Trigonal Si2SeCTe5 from first principles

This crystal was modelled from Ge2SeCTe5 (P3m1; itself made from Ge2As2Te5 by substitution) by replacing Ge by Si.

The geometry is from rev-vdW-DF2 (VASP, 520 eV cutoff) under symmetry constraints.

Computing times, on virtual CPUs of a shared server
Method | k-points | One run
rev-vdW-DF2 (VASP) | 10×10×2 | 3.5 min on 8 CPUs
HSEsol (VASP) | 5×5×1 | 7.2 min on 2 CPUs
One run is the wall time to compute the 9-atom cell from scratch, at fixed geometry with those k-points, plus any analysis of its bands, orbitals and charges, which differs between methods.

An atom moved by 0.8 Å as the cell relaxed, so its bonds may not be those that it was built with. A machine-learned potential finds that this structure, once disturbed, distorts and gains at least 47 meV per atom. The density of states is a broadened average over interpolated bands, and can be 20% or more from the value at the Fermi level itself. The orbitals' densities at the program's own Fermi level add up to more than the rev-vdW-DF2 density of states. Two such values in three are over 10% too low, and some by half. The formation energy's elemental references include diamond-cubic C.

The crystal is trigonal (P3m1). Its primitive cell in JSON:
{"lattice_angstrom": [[3.9428, 0.0, 0.0], [-1.9714, 3.4146, 0.0], [0.0, 0.0, 16.4125]], "species": ["C", "Si", "Si", "Se", "Te", "Te", "Te", "Te", "Te"], "fractional": [[0.0, 0.0, 0.8003], [0.3333, 0.6667, 0.6208], [0.6667, 0.3333, 0.399], [0.0, 0.0, 0.1448], [0.6667, 0.3333, 0.74], [0.3333, 0.6667, 0.9173], [0.6667, 0.3333, 0.0374], [0.0, 0.0, 0.5305], [0.3333, 0.6667, 0.31]]}

Formation energy (eV/atom): rev-vdW-DF2 gives 0.507
Volume per atom (Å³): rev-vdW-DF2 gives 24.55
Density of states at E_F (states/eV per atom): rev-vdW-DF2 gives 0.16

It has no band gap in rev-vdW-DF2.

In rev-vdW-DF2 it is unstable against its elements.